Tetragonal ScAgOS from first principles

This crystal was derived from ErAgOS (I-4m2; itself made from LiErO2 by substitution) by replacing Er by Sc.

We optimised the atoms and lattice with plane-wave PBE, keeping the symmetry. We then ran the hybrid HSE06 and r2SCAN on the result. For comparison we relaxed it with the machine-learned potential SevenNet-l3i5.

Computing times, on virtual CPUs of a shared Intel Xeon (Granite Rapids) server
Method | k-points | One run
PBE | 8×8×8 | 49 s on 2 CPUs
r2SCAN | 8×8×8 | 1.8 min on 1 CPU
HSE06 | 4×4×4 | 1.7 min on 2 CPUs
SevenNet-l3i5 | n/a | under 1 s on 1 CPU
One run is the wall time to compute the 8-atom cell from scratch, at fixed geometry with those k-points, plus any analysis of its bands, orbitals and charges, which differs between methods.

A machine-learned potential finds that this structure, once disturbed, distorts and gains at least 257 meV per atom. The formation energy's elemental references include the S8 molecule.

The crystal is tetragonal (I-4m2). Its primitive cell in JSON:
{"lattice_angstrom": [[0.0, -5.0516, 0.0], [-5.0516, 0.0, 0.0], [2.5258, -2.5258, -5.1525]], "species": ["O", "O", "S", "S", "Ag", "Ag", "Sc", "Sc"], "fractional": [[0.4527, 0.0473, 0.0945], [0.0473, 0.4527, 0.9055], [0.7394, 0.2606, 0.5213], [0.2606, 0.7394, 0.4787], [0.0, 0.0, 0.0], [0.75, 0.75, 0.5], [0.5, 0.5, 0.0], [0.25, 0.25, 0.5]]}

At 0 K, SevenNet-l3i5 finds it unstable, with imaginary vibration at the zone centre (down to 298i cm⁻¹).

Property | Method and value
Band gap (eV) | PBE gives 0.29, HSE06 gives 1.06, r2SCAN gives 0.62
Formation energy (eV/atom) | PBE gives −1.392, SevenNet-l3i5 gives −1.410
Volume per atom (Å³) | PBE gives 16.44, SevenNet-l3i5 gives 16.21
Harmonic-mean electron mass (m_e) | r2SCAN gives 0.356
Harmonic-mean hole mass (m_e) | r2SCAN gives 0.61